Relaxed structures: TiGeTe

In TiGeTe, a fraction x of the Ge atoms was replaced by Si. Every composition used one cell of 12 atoms with 4 of these sites, and the atoms and the lattice relaxed.

TiGeTe (P4/nmm), relaxed in vdW-DF3-opt2 (Quantum ESPRESSO) (doubtful: it relaxed to a cell whose proportions differ from the given one's by over 8%):
{"group": "P4/nmm", "origin": 2, "cell": {"a": 3.666, "c": 8.85}, "sites": [["Ge", "2a", 0.25, 0.75, 0], ["Te", "2c", 0.25, 0.25, 0.3585], ["Ti", "2c", 0.25, 0.25, 0.7713]]}

TiGeTe (P4/nmm), relaxed in HISS (our DFT code):
{"group": "P4/nmm", "origin": 2, "cell": {"a": 3.738, "c": 8.086}, "sites": [["Ge", "2a", 0.25, 0.75, 0], ["Te", "2c", 0.25, 0.25, 0.3758], ["Ti", "2c", 0.25, 0.25, 0.7528]]}

Ti4SiGe3Te4 (I-42m), relaxed in vdW-DF3-opt2 (Quantum ESPRESSO) (doubtful: it relaxed to a cell whose proportions differ from the given one's by over 8%):
{"group": "I-42m", "cell": {"a": 5.106, "c": 18.723}, "sites": [["Ge", "2b", 0, 0, 0.5], ["Ge", "4c", 0, 0.5, 0], ["Si", "2a", 0, 0, 0], ["Te", "8i", 0.2491, 0.2491, 0.6736], ["Ti", "8i", 0.2474, 0.2474, 0.8921]]}

Ti2SiGeTe2 (P-4m2), relaxed in PBEsol (our DFT code) (doubtful):
{"group": "P-4m2", "cell": {"a": 3.62, "c": 8.569}, "sites": [["Ge", "1b", 0.5, 0.5, 0], ["Si", "1a", 0, 0, 0], ["Te", "2g", 0, 0.5, 0.637], ["Ti", "2g", 0, 0.5, 0.2325]]}

Ti2SiGeTe2 (P-4m2), relaxed in vdW-DF3-opt2 (Quantum ESPRESSO) (doubtful: it relaxed to a cell whose proportions differ from the given one's by over 8%):
{"group": "P-4m2", "cell": {"a": 3.59, "c": 9.4}, "sites": [["Ge", "1b", 0.5, 0.5, 0], ["Si", "1a", 0, 0, 0], ["Te", "2g", 0, 0.5, 0.6538], ["Ti", "2g", 0, 0.5, 0.2139]]}

Ti4Si3GeTe4 (I-42m), relaxed in vdW-DF3-opt2 (Quantum ESPRESSO) (doubtful: it relaxed to a cell whose proportions differ from the given one's by over 8%):
{"group": "I-42m", "cell": {"a": 5.051, "c": 18.838}, "sites": [["Ge", "2b", 0, 0, 0.5], ["Si", "2a", 0, 0, 0], ["Si", "4c", 0, 0.5, 0], ["Te", "8i", 0.2492, 0.2492, 0.3272], ["Ti", "8i", 0.2476, 0.2476, 0.1063]]}

TiSiTe (P4/nmm), relaxed in PBEsol (our DFT code):
{"group": "P4/nmm", "origin": 2, "cell": {"a": 3.573, "c": 8.645}, "sites": [["Si", "2a", 0.25, 0.75, 0], ["Te", "2c", 0.25, 0.25, 0.3605], ["Ti", "2c", 0.25, 0.25, 0.7722]]}

TiSiTe (P4/nmm), relaxed in vdW-DF3-opt2 (Quantum ESPRESSO) (doubtful: it relaxed to a cell whose proportions differ from the given one's by over 8%):
{"group": "P4/nmm", "origin": 2, "cell": {"a": 3.556, "c": 9.433}, "sites": [["Si", "2a", 0.25, 0.75, 0], ["Te", "2c", 0.25, 0.25, 0.3449], ["Ti", "2c", 0.25, 0.25, 0.7887]]}
